Relaxed structures: AlPSe3

One point defect at a time was put into AlPSe3: Se-on-P antisite; Se vacancy (next to 2 Al and 1 P). The perfect cell has 30 atoms. Its lattice was held, and the atoms relaxed.

A neutral Se-on-P antisite in AlPSe3 (C2/m), 30-atom cell, spin-polarized, relaxed in r2SCAN+D3(BJ):
30
Lattice="-5.5542 0 8.3298 8.5107 -5.1862 0.5631 8.5107 5.1862 0.5631" pbc="T T T"
Se 5.789 -1.877 0.641
Se 14.354 -0.085 1.46
Se 5.628 1.798 1.467
P 6.273 -3.372 2.071
Se 8.645 3.423 2.344
Se 8.571 -3.473 2.363
Se 8.551 -0.027 2.44
P 6.356 3.644 2.583
Se 6.368 0.514 3.273
Al 0.488 -0.035 3.576
Se 2.918 -0.019 3.562
Se 11.404 -1.733 4.113
Al 8.983 -1.748 4.194
Al 9.001 1.702 4.166
Se 11.474 1.722 4.194
Se 0.014 -1.748 5.292
Al 2.442 -1.746 5.298
Se 0.019 1.693 5.305
Al 2.446 1.707 5.256
Se 8.553 -0.025 5.925
Al 10.968 -0.022 5.854
P 5.127 -3.495 6.909
P 5.152 -0.054 6.861
P 5.193 3.422 6.861
Se 2.837 -3.483 7.123
Se 2.861 -0.019 7.076
Se 2.896 3.414 7.061
Se -2.794 -0.037 7.786
Se 5.775 1.668 8.286
Se 5.693 -1.765 8.356

A neutral Se-on-P antisite in AlPSe3 (C2/m), 30-atom cell, spin-polarized, relaxed in rVV10:
30
Lattice="-5.55 0 8.3519 8.5152 -5.29 0.5719 8.5152 5.29 0.5719" pbc="T T T"
Se 5.794 -1.955 0.544
Se 5.581 1.823 1.29
Se 14.301 -0.065 1.421
P 6.185 -3.435 2.117
Se 8.6 3.501 2.348
Se 8.564 -3.531 2.359
Se 8.557 -0.011 2.415
P 6.239 3.673 2.536
Se 6.246 0.445 3.131
Al 0.466 -0.012 3.573
Se 2.939 -0.017 3.554
Se 11.437 -1.76 4.129
Al 8.973 -1.779 4.192
Al 9.015 1.741 4.17
Se 11.521 1.761 4.219
Se 0.011 -1.773 5.322
Al 2.475 -1.768 5.334
Se 0.008 1.739 5.347
Al 2.475 1.745 5.289
Se 8.536 -0.017 5.945
Al 10.993 -0.025 5.908
P 5.233 -0.071 6.93
P 5.272 3.51 6.945
P 5.201 -3.566 7.03
Se 2.89 -0.01 7.127
Se 2.921 3.482 7.125
Se 2.849 -3.543 7.186
Se -2.74 -0.042 7.934
Se 5.895 1.699 8.365
Se 5.747 -1.796 8.505

A neutral Se vacancy (next to 2 Al and 1 P) in AlPSe3 (C2/m), 30-atom cell, spin-polarized, relaxed in r2SCAN+D3(BJ):
29
Lattice="-5.5542 0 8.3298 8.5107 -5.1862 0.5631 8.5107 5.1862 0.5631" pbc="T T T"
Se 5.725 -1.749 1.17
Se 5.725 1.749 1.17
Se 14.265 0 1.703
Se 8.563 0 2.238
Se 8.649 -3.481 2.35
Se 8.649 3.481 2.35
P 6.31 -3.469 2.572
P 6.278 0 2.581
P 6.31 3.469 2.572
Al 0.525 0 3.619
Al 8.974 -1.694 4.045
Al 8.974 1.694 4.045
Se 11.421 -1.688 4.056
Se 3.046 0 4.071
Se 11.421 1.688 4.056
Al 2.35 -1.965 5.225
Al 2.35 1.965 5.225
Se -0.02 -1.756 5.273
Se -0.02 1.756 5.273
Se 8.515 0 5.785
Al 10.935 0 5.847
P 5.235 -3.431 6.892
P 5.235 3.431 6.892
Se 2.88 -3.363 7.108
P 5.147 0 7.06
Se 2.88 3.363 7.108
Se -2.833 0 7.742
Se 5.801 -1.726 8.356
Se 5.801 1.726 8.356

A neutral Se vacancy (next to 2 Al and 1 P) in AlPSe3 (C2/m), 30-atom cell, spin-polarized, relaxed in rVV10:
29
Lattice="-5.55 0 8.3519 8.5152 -5.29 0.5719 8.5152 5.29 0.5719" pbc="T T T"
Se 5.667 -1.785 1.069
Se 5.667 1.785 1.069
Se 14.178 0 1.648
Se 8.568 0 2.185
Se 8.647 -3.557 2.34
Se 8.647 3.557 2.34
P 6.244 -3.517 2.528
P 6.233 0 2.521
P 6.244 3.517 2.528
Al 0.515 0 3.635
Al 8.974 -1.726 4.032
Al 8.974 1.726 4.032
Se 11.457 -1.725 4.082
Se 3.088 0 4.115
Se 11.457 1.725 4.082
Al 2.371 -2.005 5.273
Se -0.035 -1.795 5.307
Se -0.035 1.795 5.307
Al 2.371 2.005 5.273
Se 8.492 0 5.792
Al 10.954 0 5.898
P 5.297 -3.518 6.988
P 5.297 3.518 6.988
P 5.245 0 7.1
Se 2.886 -3.434 7.182
Se 2.886 3.434 7.182
Se -2.774 0 7.885
Se 5.884 -1.738 8.465
Se 5.884 1.738 8.465
